Relaxed structures: V3W3Mo2

Films of V3W3Mo2 with (010) faces were cut to different thicknesses. Each has the bulk's composition, and bare surfaces. Indices refer to the conventional cell of the ordered crystal (Immm). The in-plane lattice was held at the bulk's, and all atoms relaxed.

V3W3Mo2 (Immm), relaxed in PBEsol:
{"group": "Immm", "cell": {"a": 3.073, "b": 4.352, "c": 17.308}, "sites": [["Mo", "4i", 0, 0, 0.2502], ["V", "2a", 0, 0, 0], ["V", "4j", 0, 0.5, 0.1235], ["W", "2c", 0, 0, 0.5], ["W", "4j", 0, 0.5, 0.3765]]}

The (010) surface of V3W3Mo2 (Immm), 4.4 Å film, relaxed in r2SCAN:
16
Lattice="17.4058 0 0 0 3.0919 0 0 0 15.176" pbc="T T F"
W 0 1.546 6.517
V 8.703 1.546 6.455
V 2.019 0 6.636
W 6.664 0 6.576
W 10.742 0 6.576
V 15.387 0 6.636
Mo 4.342 1.546 6.646
Mo 13.064 1.546 6.646
Mo 4.361 0 8.53
Mo 13.045 0 8.53
V 6.684 1.546 8.54
V 10.722 1.546 8.54
W 2.039 1.546 8.6
W 15.367 1.546 8.6
V 0 0 8.721
W 8.703 0 8.659

The (010) surface of V3W3Mo2 (Immm), 4.4 Å film, relaxed in PBEsol:
16
Lattice="17.3078 0 0 0 3.0729 0 0 0 15.176" pbc="T T F"
W 0 1.536 6.541
V 8.654 1.536 6.471
V 2.026 0 6.644
W 6.605 0 6.568
W 10.703 0 6.568
V 15.282 0 6.644
Mo 4.316 1.536 6.64
Mo 12.992 1.536 6.64
Mo 4.338 0 8.536
Mo 12.97 0 8.536
V 6.628 1.536 8.532
V 10.68 1.536 8.532
W 8.654 0 8.635
W 2.049 1.536 8.608
W 15.259 1.536 8.608
V 0 0 8.705

The (010) surface of V3W3Mo2 (Immm), 6.5 Å film, relaxed in r2SCAN:
24
Lattice="17.4058 0 0 0 3.0919 0 0 0 17.352" pbc="T T F"
W 6.543 0 6.538
W 10.863 0 6.538
W 0 1.546 6.55
Mo 4.358 1.546 6.503
Mo 13.048 1.546 6.503
V 2.149 0 6.562
V 15.257 0 6.562
V 8.703 1.546 6.563
V 0 0 8.676
Mo 4.373 0 8.676
W 8.703 0 8.676
Mo 13.033 0 8.676
W 2.155 1.546 8.676
V 6.541 1.546 8.676
V 10.865 1.546 8.676
W 15.251 1.546 8.676
V 2.149 0 10.79
W 6.543 0 10.814
W 10.863 0 10.814
V 15.257 0 10.79
W 0 1.546 10.802
Mo 4.358 1.546 10.849
V 8.703 1.546 10.789
Mo 13.048 1.546 10.849

The (010) surface of V3W3Mo2 (Immm), 6.5 Å film, relaxed in PBEsol:
24
Lattice="17.3078 0 0 0 3.0729 0 0 0 17.352" pbc="T T F"
Mo 4.325 1.536 6.522
Mo 12.983 1.536 6.522
V 2.138 0 6.576
W 6.508 0 6.554
W 10.8 0 6.554
V 15.17 0 6.576
W 0 1.536 6.56
V 8.654 1.536 6.578
V 0 0 8.676
Mo 4.347 0 8.676
W 8.654 0 8.676
Mo 12.96 0 8.676
W 2.139 1.536 8.676
V 6.505 1.536 8.676
V 10.803 1.536 8.676
W 15.169 1.536 8.676
V 2.138 0 10.776
W 6.508 0 10.798
W 10.8 0 10.798
V 15.17 0 10.776
W 0 1.536 10.792
Mo 4.325 1.536 10.83
V 8.654 1.536 10.774
Mo 12.983 1.536 10.83

The (010) surface of V3W3Mo2 (Immm), 8.7 Å film, relaxed in r2SCAN:
32
Lattice="17.4058 0 0 0 3.0919 0 0 0 19.5281" pbc="T T F"
W 6.542 0 6.544
W 10.864 0 6.544
Mo 4.361 1.546 6.5
Mo 13.045 1.546 6.5
V 2.123 0 6.575
V 15.283 0 6.575
W 0 1.546 6.556
V 8.703 1.546 6.567
Mo 4.361 0 8.647
Mo 13.045 0 8.647
V 0 0 8.686
W 8.703 0 8.666
W 2.154 1.546 8.673
V 6.537 1.546 8.663
V 10.868 1.546 8.663
W 15.251 1.546 8.673
V 8.703 1.546 10.842
V 2.166 0 10.865
W 6.548 0 10.855
W 10.857 0 10.855
V 15.24 0 10.865
W 0 1.546 10.862
Mo 4.342 1.546 10.882
Mo 13.064 1.546 10.882
V 0 0 12.961
Mo 4.342 0 13.028
W 8.703 0 12.972
Mo 13.064 0 13.028
W 2.161 1.546 12.984
V 6.58 1.546 12.953
V 10.826 1.546 12.953
W 15.245 1.546 12.984

The (010) surface of V3W3Mo2 (Immm), 8.7 Å film, relaxed in PBEsol:
32
Lattice="17.3078 0 0 0 3.0729 0 0 0 19.5281" pbc="T T F"
Mo 4.325 1.536 6.524
Mo 12.983 1.536 6.524
V 2.116 0 6.598
W 6.507 0 6.564
W 10.8 0 6.564
V 15.192 0 6.598
W 0 1.536 6.576
V 8.654 1.536 6.585
V 0 0 8.693
Mo 4.337 0 8.656
W 8.654 0 8.672
Mo 12.971 0 8.656
W 2.141 1.536 8.684
V 6.5 1.536 8.668
V 10.808 1.536 8.668
W 15.166 1.536 8.684
W 6.513 0 10.844
W 10.795 0 10.844
V 8.654 1.536 10.836
V 2.154 0 10.86
V 15.154 0 10.86
W 0 1.536 10.856
Mo 4.317 1.536 10.872
Mo 12.991 1.536 10.872
V 0 0 12.943
V 6.538 1.536 12.93
V 10.77 1.536 12.93
Mo 4.329 0 13.004
W 8.654 0 12.952
Mo 12.979 0 13.004
W 2.147 1.536 12.964
W 15.161 1.536 12.964

The (010) surface of V3W3Mo2 (Immm), 10.9 Å film, relaxed in r2SCAN:
40
Lattice="17.4058 0 0 0 3.0919 0 0 0 21.7041" pbc="T T F"
W 6.552 0 6.529
W 10.854 0 6.529
W 0 1.546 6.538
Mo 4.369 1.546 6.489
Mo 13.037 1.546 6.489
V 2.12 0 6.559
V 15.286 0 6.559
V 8.703 1.546 6.557
Mo 4.364 0 8.63
Mo 13.042 0 8.63
V 0 0 8.684
W 8.703 0 8.673
W 2.153 1.546 8.662
V 6.548 1.546 8.661
V 10.858 1.546 8.661
W 15.253 1.546 8.662
V 2.173 0 10.852
W 6.539 0 10.852
W 10.867 0 10.852
V 15.233 0 10.852
W 0 1.546 10.852
Mo 4.348 1.546 10.852
V 8.703 1.546 10.852
Mo 13.057 1.546 10.852
V 0 0 13.02
W 8.703 0 13.031
W 2.153 1.546 13.042
V 6.548 1.546 13.043
V 10.858 1.546 13.043
W 15.253 1.546 13.042
Mo 4.364 0 13.074
Mo 13.042 0 13.074
V 2.12 0 15.145
V 15.286 0 15.145
V 8.703 1.546 15.147
W 6.552 0 15.175
W 10.854 0 15.175
W 0 1.546 15.166
Mo 4.369 1.546 15.215
Mo 13.037 1.546 15.215

The (010) surface of V3W3Mo2 (Immm), 10.9 Å film, relaxed in PBEsol:
40
Lattice="17.3078 0 0 0 3.0729 0 0 0 21.7041" pbc="T T F"
Mo 4.334 1.536 6.522
Mo 12.974 1.536 6.522
V 2.115 0 6.589
W 6.513 0 6.561
W 10.794 0 6.561
V 15.193 0 6.589
W 0 1.536 6.568
V 8.654 1.536 6.59
Mo 4.339 0 8.649
Mo 12.969 0 8.649
V 0 0 8.697
W 8.654 0 8.687
W 2.139 1.536 8.679
V 6.509 1.536 8.677
V 10.799 1.536 8.677
W 15.168 1.536 8.679
V 2.16 0 10.852
W 6.502 0 10.852
W 10.806 0 10.852
V 15.147 0 10.852
W 0 1.536 10.852
Mo 4.321 1.536 10.852
V 8.654 1.536 10.852
Mo 12.987 1.536 10.852
V 0 0 13.007
W 8.654 0 13.017
W 2.139 1.536 13.025
V 6.509 1.536 13.027
V 10.799 1.536 13.027
W 15.168 1.536 13.025
Mo 4.339 0 13.055
Mo 12.969 0 13.055
V 2.115 0 15.115
W 6.513 0 15.143
W 10.794 0 15.143
V 15.193 0 15.115
W 0 1.536 15.136
V 8.654 1.536 15.114
Mo 4.334 1.536 15.182
Mo 12.974 1.536 15.182
